Relaxed structures: Ba3MgTa2O9

In Ba3MgTa2O9, every O atom was replaced by S or Se. Each began in the structure of Ba3MgTa2O9, and the atoms and the lattice relaxed within its symmetry.

Ba3MgTa2S9 (P-3m1), unstable to distortion according to a learned potential, relaxed in PBEsol:
{"group": "P-3m1", "cell": {"a": 6.858, "c": 8.452}, "sites": [["Ba", "1a", 0, 0, 0], ["Ba", "2d", "1/3", "2/3", 0.3286], ["Mg", "1b", 0, 0, 0.5], ["S", "3e", 0, 0.5, 0], ["S", "6i", 0.1675, 0.335, 0.6723], ["Ta", "2d", "1/3", "2/3", 0.8215]]}

Ba3MgTa2S9 (P-3m1), unstable to distortion according to a learned potential, relaxed in r2SCAN:
{"group": "P-3m1", "cell": {"a": 6.934, "c": 8.542}, "sites": [["Ba", "1a", 0, 0, 0], ["Ba", "2d", "1/3", "2/3", 0.3258], ["Mg", "1b", 0, 0, 0.5], ["S", "3e", 0, 0.5, 0], ["S", "6i", 0.1685, 0.3369, 0.6726], ["Ta", "2d", "1/3", "2/3", 0.8199]]}

Ba3MgTa2Se9 (P-3m1), unstable to distortion according to a learned potential, relaxed in PBEsol:
{"group": "P-3m1", "cell": {"a": 7.179, "c": 8.865}, "sites": [["Ba", "1a", 0, 0, 0], ["Ba", "2d", "1/3", "2/3", 0.3251], ["Mg", "1b", 0, 0, 0.5], ["Se", "3e", 0, 0.5, 0], ["Se", "6i", 0.1665, 0.333, 0.672], ["Ta", "2d", "1/3", "2/3", 0.8212]]}

Ba3MgTa2Se9 (P-3m1), unstable to distortion according to a learned potential, relaxed in r2SCAN:
{"group": "P-3m1", "cell": {"a": 7.26, "c": 8.973}, "sites": [["Ba", "1a", 0, 0, 0], ["Ba", "2d", "1/3", "2/3", 0.3197], ["Mg", "1b", 0, 0, 0.5], ["Se", "3e", 0, 0.5, 0], ["Se", "6i", 0.1674, 0.3348, 0.6724], ["Ta", "2d", "1/3", "2/3", 0.8189]]}
